Relaxed structures: InCu3O2

One point defect at a time was put into InCu3O2: Cu vacancy (site 1 of 2); Cu-on-In antisite. The perfect cell has 36 atoms. Its lattice was held, and the atoms relaxed.

InCu3O2 (Ibam), relaxed in PBEsol:
{"group": "Ibam", "cell": {"a": 6.978, "b": 8.567, "c": 5.963}, "sites": [["Cu", "4d", 0, 0.5, 0], ["Cu", "8e", 0.25, 0.25, 0.25], ["In", "4c", 0, 0, 0], ["O", "8j", 0.2, 0.3647, 0]]}

A neutral Cu vacancy (site 1 of 2) in InCu3O2 (Ibam), 36-atom cell, relaxed in r2SCAN:
35
Lattice="-7.0174 0 0 0 -8.7323 0 3.5087 -4.3662 8.8496" pbc="T T T"
Cu -3.368 -8.671 0.025
In -3.88 -4.16 0.039
In -6.634 -0.721 0.047
O -4.941 -7.704 0.082
O -1.651 -5.268 0.167
Cu -5.263 -6.549 1.475
Cu -1.754 -6.549 1.475
Cu -1.754 -2.183 1.475
O -1.858 -7.83 2.783
In 0.371 -8.939 2.911
O -5.585 -5.394 2.868
Cu -0.141 -4.428 2.925
In -3.893 -3.645 2.903
Cu -3.27 -9.005 2.993
O -1.528 -3.216 2.992
O -4.65 -10.228 3.146
Cu -1.571 -6.703 4.193
Cu -5.244 -6.479 4.309
Cu -1.738 -10.965 4.537
Cu 1.746 -10.811 4.803
O -1.383 -5.532 5.575
O 2.102 -7.528 5.777
Cu -3.509 -8.732 5.9
In 0 -8.732 5.9
In -3.509 -4.366 5.9
Cu 0 -4.366 5.9
O -2.102 -9.937 6.022
O 1.383 -3.2 6.224
Cu -1.746 -6.653 6.996
Cu 1.738 -6.5 7.262
Cu -1.773 -10.986 7.491
Cu 1.571 -10.762 7.606
O -2.367 -7.236 8.653
Cu 3.27 -8.46 8.806
O 1.528 -5.516 8.807

A neutral Cu vacancy (site 1 of 2) in InCu3O2 (Ibam), 36-atom cell, relaxed in PBEsol:
35
Lattice="-6.9784 0 0 0 -8.5673 0 3.4892 -4.2837 8.9445" pbc="T T T"
Cu -3.36 -8.47 0.019
In -6.614 -0.701 0.048
O -4.939 -7.537 0.068
In -3.853 -4.131 0.051
O -1.63 -5.184 0.159
Cu -5.234 -6.425 1.491
Cu -1.745 -6.425 1.491
Cu -1.745 -2.142 1.491
O -1.859 -7.667 2.823
In 0.364 -8.719 2.931
O -5.529 -5.313 2.913
In -3.854 -3.583 2.934
Cu -3.274 -8.816 3.035
Cu -0.129 -4.381 2.962
O -1.484 -3.154 3.009
O -4.657 -10.019 3.167
Cu -1.554 -6.571 4.247
Cu -5.211 -6.361 4.377
Cu -1.703 -2.191 4.556
Cu 1.721 -10.578 4.836
O -1.378 -5.445 5.661
O 2.104 -7.358 5.87
Cu -3.489 -8.567 5.963
In 0 -8.567 5.963
In -3.489 -4.284 5.963
Cu 0 -4.284 5.963
O -2.104 -9.777 6.056
O 1.378 -3.122 6.265
Cu -1.721 -6.557 7.09
Cu 1.703 -6.376 7.37
Cu -1.767 -10.773 7.549
Cu 1.554 -10.564 7.679
O -2.322 -7.116 8.759
Cu 3.274 -8.318 8.891
O 1.484 -5.413 8.917

A neutral Cu-on-In antisite in InCu3O2 (Ibam), 36-atom cell, relaxed in r2SCAN:
{"group": "C2/m", "cell": {"a": 11.203, "b": 17.699, "c": 7.017, "beta": 128.79}, "sites": [["Cu", "2a", 0, 0, 0], ["Cu", "2c", 0, 0, 0.5], ["Cu", "2d", 0, 0.5, 0.5], ["Cu", "4e", 0.25, 0.25, 0], ["Cu", "4f", 0.25, 0.25, 0.5], ["Cu", "4h", 0, 0.1643, 0.5], ["Cu", "4h", 0, 0.3368, 0.5], ["Cu", "8j", 0.2242, 0.0818, 0.4376], ["Cu", "8j", 0.2491, 0.4168, 0.9985], ["In", "2b", 0, 0.5, 0], ["In", "4g", 0, 0.1636, 0], ["In", "4g", 0, 0.3337, 0], ["O", "4i", 0.0921, 0, 0.3435], ["O", "4i", 0.1325, 0.5, 0.8329], ["O", "8j", 0.1354, 0.1662, 0.833], ["O", "8j", 0.1425, 0.3374, 0.4464]]}

A neutral Cu-on-In antisite in InCu3O2 (Ibam), 36-atom cell, relaxed in PBEsol:
{"group": "C2/m", "cell": {"a": 11.05, "b": 17.889, "c": 6.978, "beta": 129.16}, "sites": [["Cu", "2a", 0, 0, 0], ["Cu", "2c", 0, 0, 0.5], ["Cu", "2d", 0, 0.5, 0.5], ["Cu", "4e", 0.25, 0.25, 0], ["Cu", "4f", 0.25, 0.25, 0.5], ["Cu", "4h", 0, 0.164, 0.5], ["Cu", "4h", 0, 0.3369, 0.5], ["Cu", "8j", 0.225, 0.0812, 0.4388], ["Cu", "8j", 0.2497, 0.4169, 0.9968], ["In", "2b", 0, 0.5, 0], ["In", "4g", 0, 0.1634, 0], ["In", "4g", 0, 0.3334, 0], ["O", "4i", 0.0923, 0, 0.344], ["O", "4i", 0.1347, 0.5, 0.8343], ["O", "8j", 0.1379, 0.1662, 0.8345], ["O", "8j", 0.1444, 0.3374, 0.4486]]}
